Relaxed structures: BaTeS2

Films of BaTeS2 with (100) faces were cut to different thicknesses. Each has the bulk's composition, and bare surfaces. Indices refer to the conventional cell of the ordered crystal (P-421m). The in-plane lattice was held at the bulk's, and all atoms relaxed.

BaTeS2 (P-421m), relaxed in r2SCAN (VASP):
{"group": "P-42_1m", "cell": {"a": 7.338, "c": 4.099}, "sites": [["Ba", "2a", 0, 0, 0], ["S", "4e", 0.1902, 0.6902, 0.5089], ["Te", "2c", 0, 0.5, 0.8553]]}

The (100) surface of BaTeS2 (P-421m), 3.6 Å film, relaxed in r2SCAN (VASP):
4
Lattice="7.3378 0 0 0 4.0989 0 0 0 15.7469" pbc="T T F"
S 5.72 2.075 6.77
Ba 3.669 0.022 7.873
Te 0 3.572 7.873
S 1.617 2.075 8.977

The (100) surface of BaTeS2 (P-421m), 3.6 Å film, relaxed in PBEsol (VASP):
4
Lattice="7.2093 0 0 0 3.9243 0 0 0 15.7469" pbc="T T F"
S 5.664 1.913 6.764
Te 0 3.636 7.873
Ba 3.605 3.877 7.873
S 1.545 1.913 8.983

The (100) surface of BaTeS2 (P-421m), 7.2 Å film, relaxed in r2SCAN (VASP):
8
Lattice="7.3378 0 0 0 4.0989 0 0 0 19.3519" pbc="T T F"
S 5.604 2.03 6.54
Te 7.301 3.461 7.415
Ba 3.959 4.096 8.344
S 1.481 2.089 8.847
S 5.15 2.01 10.505
Ba 0.29 0.003 11.008
Te 3.632 0.638 11.937
S 1.935 2.069 12.812

The (100) surface of BaTeS2 (P-421m), 7.2 Å film, relaxed in PBEsol (VASP):
8
Lattice="7.2093 0 0 0 3.9243 0 0 0 19.3519" pbc="T T F"
S 5.596 1.928 6.548
Te 7.151 3.556 7.506
Ba 3.842 3.917 8.333
S 1.434 1.98 8.891
S 5.039 1.945 10.46
Ba 0.237 0.008 11.019
Te 3.546 0.368 11.846
S 1.992 1.996 12.804

The (100) surface of BaTeS2 (P-421m), 10.8 Å film, relaxed in r2SCAN (VASP):
12
Lattice="7.3378 0 0 0 4.0989 0 0 0 22.9569" pbc="T T F"
S 5.59 2.065 6.453
Te 7.173 3.483 7.586
Ba 3.716 0.008 8.031
S 1.286 2.106 9.055
S 5.104 2.046 10.142
Ba 0 0 11.478
Te 3.669 0.625 11.478
S 2.234 2.046 12.815
S 6.052 2.106 13.901
Ba 3.622 0.008 14.926
Te 0.165 3.483 15.371
S 1.748 2.065 16.504

The (100) surface of BaTeS2 (P-421m), 10.8 Å film, relaxed in PBEsol (VASP):
12
Lattice="7.2093 0 0 0 3.9243 0 0 0 22.9569" pbc="T T F"
S 5.568 1.933 6.537
Te 7.035 3.518 7.709
Ba 3.615 3.912 8.085
S 1.264 1.971 9.124
S 5.002 1.971 10.147
Te 3.605 0.427 11.478
Ba 0 3.923 11.478
S 2.207 1.971 12.81
S 5.945 1.971 13.833
Ba 3.594 3.912 14.872
Te 0.175 3.518 15.248
S 1.641 1.933 16.42

The (100) surface of BaTeS2 (P-421m), 14.4 Å film, relaxed in r2SCAN (VASP):
16
Lattice="7.3378 0 0 0 4.0989 0 0 0 26.5619" pbc="T T F"
S 5.653 1.992 6.421
Te 7.25 3.415 7.51
Ba 3.807 4.039 8.051
S 1.37 2.042 8.989
S 5.135 1.961 10.131
Ba 0.113 4.051 11.28
Te 3.726 0.562 11.561
S 2.299 2.019 12.846
S 5.968 2.08 13.716
Te 0.057 3.537 15.001
Ba 3.782 0.048 15.282
S 1.466 2.138 16.431
S 5.039 2.057 17.573
Ba 0.138 0.06 18.511
Te 3.581 0.684 19.052
S 1.984 2.107 20.141

The (100) surface of BaTeS2 (P-421m), 14.4 Å film, relaxed in PBEsol (VASP):
16
Lattice="7.2093 0 0 0 3.9243 0 0 0 26.5619" pbc="T T F"
S 5.631 1.91 6.533
Te 7.107 3.509 7.665
Ba 3.702 3.891 8.132
S 1.345 1.954 9.086
S 5.033 1.935 10.175
Ba 0.095 3.907 11.333
Te 3.657 0.406 11.588
S 2.267 1.976 12.874
S 5.872 1.948 13.688
Te 0.052 3.518 14.974
Ba 3.7 0.017 15.229
S 1.429 1.989 16.387
S 4.95 1.97 17.476
Ba 0.097 0.034 18.43
Te 3.502 0.415 18.897
S 2.027 2.014 20.029
